Relaxed structures: CdSO4

In CdSO4, one O atom in 16 (site 3 of 3) was replaced by H, N or P. All runs used one cell of 24 atoms, in which the atoms and the lattice relaxed.

H substituting for O (site 3 of 3) in CdSO4 (Pmn21), 1 in 16, relaxed in PBEsol:
24
Lattice="0 4.7803 4.7983 0 -4.814 4.8339 6.5563 -4.7972 0.0178" pbc="T T T"
O 4.603 -3.812 0.495
O 3.365 -1.721 0.827
S 3.367 -3.183 1.085
Cd 0 0.418 1.338
O 3.295 -3.396 2.55
O 1.196 -0.974 2.944
O 5.361 -5.771 2.962
O 5.364 -0.997 2.973
O 0 -3.113 3.241
O 0 1.675 3.181
S 0 -1.663 3.542
S 0 3.11 3.533
Cd 3.236 -5.388 3.709
Cd 3.32 -0.591 3.692
H 0 -1.069 4.989
O 0 3.198 5.028
O 4.329 -3.867 5.197
O 2.227 0.93 5.179
O 1.954 -3.829 5.311
O 3.191 -1.738 5.643
S 3.189 -3.2 5.901
Cd 0 0.7 5.977
O 3.262 -3.413 7.366
O 1.192 -1.014 7.789

N substituting for O (site 3 of 3) in CdSO4 (Pmn21), 1 in 16, spin-polarized, relaxed in PBEsol:
24
Lattice="0 4.6684 4.7077 0 -4.6971 4.7361 6.6778 -4.6827 0.0142" pbc="T T T"
O 3.346 -1.679 0.828
S 3.335 -3.138 1.101
Cd 0 0.948 1.229
O 3.312 -3.297 2.581
O 5.472 -5.578 2.905
O 1.206 -0.895 2.89
S 0 -1.644 3.345
O 0 1.69 3.39
S 0 3.18 3.536
Cd 3.292 -5.356 3.574
Cd 3.385 -0.674 3.56
N 0 -1.629 4.94
O 0 3.506 4.974
O 2.141 -3.816 5.229
O 4.511 -3.814 5.175
O 2.166 0.869 5.161
O 4.537 0.866 5.215
O 3.332 -1.693 5.55
Cd 0 0.466 5.7
S 3.343 -3.153 5.823
O 3.366 -3.311 7.303
O 5.485 -5.633 7.58
O 1.192 -0.951 7.566
O 0 1.634 7.576

P substituting for O (site 3 of 3) in CdSO4 (Pmn21), 1 in 16, spin-polarized, relaxed in PBEsol:
24
Lattice="0 4.8302 4.9924 0 -4.7416 4.9028 6.6577 -4.7859 -0.0448" pbc="T T T"
S 3.417 -3.235 1.023
Cd 0 0.731 1.443
O 3.326 -3.394 2.497
O 5.456 -5.616 2.902
O 1.201 -0.83 2.946
O 5.458 -0.932 3.145
S 0 -1.591 3.453
O 0 1.765 3.606
Cd 3.302 -5.314 3.75
Cd 3.356 -0.528 3.794
S 0 3.242 3.83
O 4.452 -3.717 5.272
O 2.206 1.069 5.316
O 0 3.452 5.307
O 2.109 -4.001 5.408
O 4.549 0.785 5.453
O 3.603 -6.531 5.631
P 0 -1.509 5.563
O 3.054 -1.745 5.676
Cd 0 0.989 5.916
S 3.241 -3.191 5.971
O 3.331 -3.35 7.445
O 0 1.84 7.974
O 1.199 -0.888 8.093
